Rh3IrAl4 (P4/mmm)

This crystal was derived from Rh3NiAl4 (P4/mmm) by replacing Ni by Ir.

How was it computed?
r2SCAN: meta-GGA DFT (our DFT code), gave the structure
HSE06: hybrid DFT (our DFT code), relaxed for itself
PBEsol: plane-wave DFT (our DFT code), relaxed for itself

Computing times, on virtual CPUs of a shared AMD EPYC server
Method | k-points | One run
r2SCAN (our DFT code) | 13×13×3 | 32 s on 1 CPU
PBEsol (our DFT code) | 13×13×3 | 19 s on 1 CPU
LAK (VASP) | 13×13×3 | not given
HSE06 (our DFT code) | 11×11×3 | 38 s on 4 CPUs
PBEsol+DMFT (w2dynamics) | 14×14×4 | not given
One run is the wall time to compute the 8-atom cell from scratch, at fixed geometry with those k-points, plus any analysis of its bands, orbitals and charges, which differs between methods. DMFT's k-points and times are for primitive cells, which can have fewer atoms, and one run covers its bands and all the iterations of its loop.

The resistivity is only the part that phonons cause in a perfect, ordered crystal, by the Boltzmann equation with harmonic phonons and no thermal expansion. In tests, half of 74 compounds measured 1.1 to 2 times r2SCAN's value, or 1.2 to 2.1 times PBEsol's, in part from their defects. A quarter measured more, carbides often several times as much, and a few about a third less than was computed. Spin-orbit coupling is left out, and can matter with Ir: in tests with Ta, W, Re, Ir and Pt, leaving it out put the resistivity 4 to 36% low. The mean over directions is the inverse of the mean conductivity, and is near a polycrystal's value. HSE06 tends to make a metal's bands too wide and its moments too large, so a GGA is often nearer to measurement.

Where are the atoms?
The crystal is tetragonal (P4/mmm). Its primitive cell in fractional coordinates:
a, b, c = 2.98, 2.98, 11.934 Å; α, β, γ = 90°, 90°, 90°
Al 0.5 0.5 0.1267
Al 0.5 0.5 0.8733
Al 0.5 0.5 0.3756
Al 0.5 0.5 0.6244
Ir 0 0 0
Rh 0 0 0.5
Rh 0 0 0.2508
Rh 0 0 0.7492

What is known of its stability?
At 0 K, r2SCAN finds no imaginary vibration in a supercell of 256 atoms.

What does the calculation predict?
Formation energy (eV/atom): r2SCAN gives −1.137, HSE06 gives −1.316, PBEsol gives −1.052
Volume per atom (Å³): r2SCAN gives 13.25, HSE06 gives 13.13, PBEsol gives 13.18
Resistivity from phonons at 300 K (mean over directions), in μΩ cm: r2SCAN gives 4.85, PBEsol gives 5.05
Bulk modulus (GPa): PBEsol gives 221

It has no band gap in r2SCAN. It has none in HSE06 either. Dynamical mean-field theory (PBEsol+DMFT in w2dynamics; U = 4.5 eV and J = 0.67 eV on Rh d) describes the paramagnet at 600 K. Such results depend on U and J. The paramagnet is a Fermi liquid. It has a mass enhancement of 1.1 and no large unscreened d moment.